Computed properties of RuNiSi2 (P4mm)

This crystal was derived from IrNiSi2 (Pmm2) by replacing Ir by Ru.

Method
The geometry is from r2SCAN (our DFT code, 500 eV cutoff) under symmetry constraints. Values from the hybrid HSEsol (our DFT code) follow a separate relaxation.

Computing times, on virtual CPUs of a shared AMD EPYC server
Method | k-points | One run
r2SCAN (our DFT code) | 13×11×8 | 56 s on 1 CPU
HSEsol (our DFT code) | 11×9×7 | 83 s on 2 CPUs
One run is the wall time to compute the 4-atom cell from scratch, at fixed geometry with those k-points, plus any analysis of its bands, orbitals and charges, which differs between methods.

The properties listed below are for a state with no moment on Ni. The plasma energy is the unscreened one, from the bands' slopes on the Fermi surface, which was sampled on a fine grid of its own, and not on the k-mesh. It is not the plasmon's energy, which is shifted by transitions between bands. Among metals that have been measured, Drude fits to optical data mostly come within 10% of such values for simple and noble metals. They are up to about 40% lower for transition metals and their compounds, and lower still for strongly correlated ones. The mean over directions is a root mean square. The resistivity is only the part that phonons cause in a perfect, ordered crystal, by the Boltzmann equation with harmonic phonons and no thermal expansion. In tests, half of 74 compounds measured 1.1 to 2 times r2SCAN's value, or 1.2 to 2.1 times PBEsol's, in part from their defects. A quarter measured more, carbides often several times as much, and a few about a third less than was computed. The mean over directions is the inverse of the mean conductivity, and is near a polycrystal's value. HSEsol tends to make a metal's bands too wide and its moments too large, so a GGA is often nearer to measurement. HSEsol is HSE06's screened hybrid on PBEsol in place of PBE.

Structure
Tetragonal, P4mm (No. 99), with a = 3.104 Å, c = 5.075 Å
Si 1a (0, 0, 0.546), 1b (1/2, 1/2, 0.842)
Ni 1a (0, 0, 0.996)
Ru 1b (1/2, 1/2, 0.346)

Properties
Property | r2SCAN | HSEsol
Formation energy (eV/atom) | −0.472 | n/a
Volume per atom (Å³) | 12.23 | 11.88
Resistivity from phonons at 300 K (mean over directions), in μΩ cm | 48.7 | n/a
Drude plasma energy (mean over directions), in eV | 3.17 | n/a

It has no band gap in r2SCAN, and the states at the Fermi level are mainly Ru d and Ni d. It has none in HSEsol either. VdW-DF2 in the program VASP disagrees on the formation energy, giving −0.167 eV/atom. Local-orbital BLYP in the program SIESTA disagrees on the formation energy, giving −0.251 eV/atom.

Stability
At 0 K, r2SCAN finds no imaginary vibration in a supercell of 128 atoms.